Relaxed structures: Cs2Pb2Cl3Br3

Biaxial strain was applied to Cs2Pb2Cl3Br3 in the (001) plane. Positive strain is tensile. The atoms and the rest of the lattice relaxed, so that the only stress is the imposed one.

Cs2Pb2Cl3Br3 (P-4m2), -1% biaxial strain in the (001) plane, relaxed in PBEsol (VASP):
{"group": "P-4m2", "cell": {"a": 5.691, "c": 11.528}, "sites": [["Br", "1c", 0.5, 0.5, 0.5], ["Br", "2g", 0, 0.5, 0.2484], ["Cl", "1b", 0.5, 0.5, 0], ["Cl", "2g", 0, 0.5, 0.763], ["Cs", "1a", 0, 0, 0], ["Cs", "1d", 0, 0, 0.5], ["Pb", "2f", 0.5, 0.5, 0.2426]]}

Cs2Pb2Cl3Br3 (P-4m2), +1% biaxial strain in the (001) plane, relaxed in PBEsol (VASP):
{"group": "P-4m2", "cell": {"a": 5.806, "c": 11.461}, "sites": [["Br", "1c", 0.5, 0.5, 0.5], ["Br", "2g", 0, 0.5, 0.2456], ["Cl", "1b", 0.5, 0.5, 0], ["Cl", "2g", 0, 0.5, 0.7605], ["Cs", "1a", 0, 0, 0], ["Cs", "1d", 0, 0, 0.5], ["Pb", "2f", 0.5, 0.5, 0.2427]]}

Cs2Pb2Cl3Br3 (P-4m2), +2% biaxial strain in the (001) plane, relaxed in PBEsol (VASP):
{"group": "P-4m2", "cell": {"a": 5.863, "c": 11.433}, "sites": [["Br", "1c", 0.5, 0.5, 0.5], ["Br", "2g", 0, 0.5, 0.2449], ["Cl", "1b", 0.5, 0.5, 0], ["Cl", "2g", 0, 0.5, 0.7599], ["Cs", "1a", 0, 0, 0], ["Cs", "1d", 0, 0, 0.5], ["Pb", "2f", 0.5, 0.5, 0.2428]]}

Cs2Pb2Cl3Br3 (P-4m2), +2% biaxial strain in the (001) plane, other dimensions held, relaxed in PBEsol (VASP):
{"group": "P-4m2", "cell": {"a": 5.863, "c": 11.491}, "sites": [["Br", "1c", 0.5, 0.5, 0.5], ["Br", "2g", 0, 0.5, 0.2453], ["Cl", "1b", 0.5, 0.5, 0], ["Cl", "2g", 0, 0.5, 0.7606], ["Cs", "1a", 0, 0, 0], ["Cs", "1d", 0, 0, 0.5], ["Pb", "2f", 0.5, 0.5, 0.2426]]}
